Relaxed structures: SrIrGe3

A uniaxial stress strained SrIrGe3 along [110]. Positive strain is tensile. The atoms and the rest of the lattice relaxed, so that the only stress is the imposed one.

SrIrGe3 (I4mm), relaxed in r2SCAN (VASP):
{"group": "I4mm", "cell": {"a": 4.48, "c": 10.108}, "sites": [["Ge", "2a", 0, 0, 0.4121], ["Ge", "4b", 0, 0.5, 0.2537], ["Ir", "2a", 0, 0, 0.6498], ["Sr", "2a", 0, 0, 0.9999]]}

SrIrGe3 (I4mm), relaxed in PBEsol (GPAW):
{"group": "I4mm", "cell": {"a": 4.45, "c": 10.076}, "sites": [["Ge", "2a", 0, 0, 0.4118], ["Ge", "4b", 0, 0.5, 0.254], ["Ir", "2a", 0, 0, 0.6494], ["Sr", "2a", 0, 0, 0.9999]]}

SrIrGe3 (I4mm), -0.75% uniaxial strain along [110], relaxed in r2SCAN (VASP):
{"group": "Fmm2", "cell": {"a": 6.289, "b": 6.35, "c": 10.127}, "sites": [["Ge", "4a", 0, 0, 0.5879], ["Ge", "8b", 0.25, 0.25, 0.2462], ["Ir", "4a", 0, 0, 0.3505], ["Sr", "4a", 0, 0, 0.0002]]}

SrIrGe3 (I4mm), -0.75% uniaxial strain along [110], relaxed in PBEsol (GPAW):
{"group": "Fmm2", "cell": {"a": 6.246, "b": 6.307, "c": 10.099}, "sites": [["Ge", "4a", 0, 0, 0.5881], ["Ge", "8b", 0.25, 0.25, 0.2459], ["Ir", "4a", 0, 0, 0.3509], ["Sr", "4a", 0, 0, 0.0002]]}

SrIrGe3 (I4mm), +0.75% uniaxial strain along [110], relaxed in r2SCAN (VASP):
{"group": "Fmm2", "cell": {"a": 6.322, "b": 6.385, "c": 10.084}, "sites": [["Ge", "4a", 0, 0, 0.4119], ["Ge", "8b", 0.25, 0.25, 0.2535], ["Ir", "4a", 0, 0, 0.6501], ["Sr", "4a", 0, 0, 0]]}

SrIrGe3 (I4mm), +0.75% uniaxial strain along [110], relaxed in PBEsol (GPAW):
{"group": "Fmm2", "cell": {"a": 6.279, "b": 6.34, "c": 10.054}, "sites": [["Ge", "4a", 0, 0, 0.4116], ["Ge", "8b", 0.25, 0.25, 0.2538], ["Ir", "4a", 0, 0, 0.6497], ["Sr", "4a", 0, 0, 0.0001]]}

SrIrGe3 (I4mm), +1.5% uniaxial strain along [110], relaxed in r2SCAN (VASP):
{"group": "Fmm2", "cell": {"a": 6.309, "b": 6.432, "c": 10.061}, "sites": [["Ge", "4a", 0, 0, 0.4117], ["Ge", "8b", 0.25, 0.25, 0.2534], ["Ir", "4a", 0, 0, 0.6504], ["Sr", "4a", 0, 0, 0.0002]]}

SrIrGe3 (I4mm), +1.5% uniaxial strain along [110], relaxed in PBEsol (GPAW):
{"group": "Fmm2", "cell": {"a": 6.267, "b": 6.387, "c": 10.028}, "sites": [["Ge", "4a", 0, 0, 0.4114], ["Ge", "8b", 0.25, 0.25, 0.2537], ["Ir", "4a", 0, 0, 0.6501], ["Sr", "4a", 0, 0, 0.0003]]}

SrIrGe3 (I4mm), +1.5% uniaxial strain along [110], other dimensions held, relaxed in r2SCAN (VASP):
{"group": "Fmm2", "cell": {"a": 6.337, "b": 6.432, "c": 10.106}, "sites": [["Ge", "4a", 0, 0, 0.4123], ["Ge", "8b", 0.25, 0.25, 0.2532], ["Ir", "4a", 0, 0, 0.6505], ["Sr", "4a", 0, 0, 0.9999]]}

SrIrGe3 (I4mm), +1.5% uniaxial strain along [110], other dimensions held, relaxed in PBEsol (GPAW):
{"group": "Fmm2", "cell": {"a": 6.293, "b": 6.387, "c": 10.076}, "sites": [["Ge", "4a", 0, 0, 0.412], ["Ge", "8b", 0.25, 0.25, 0.2535], ["Ir", "4a", 0, 0, 0.6501], ["Sr", "4a", 0, 0, 0]]}
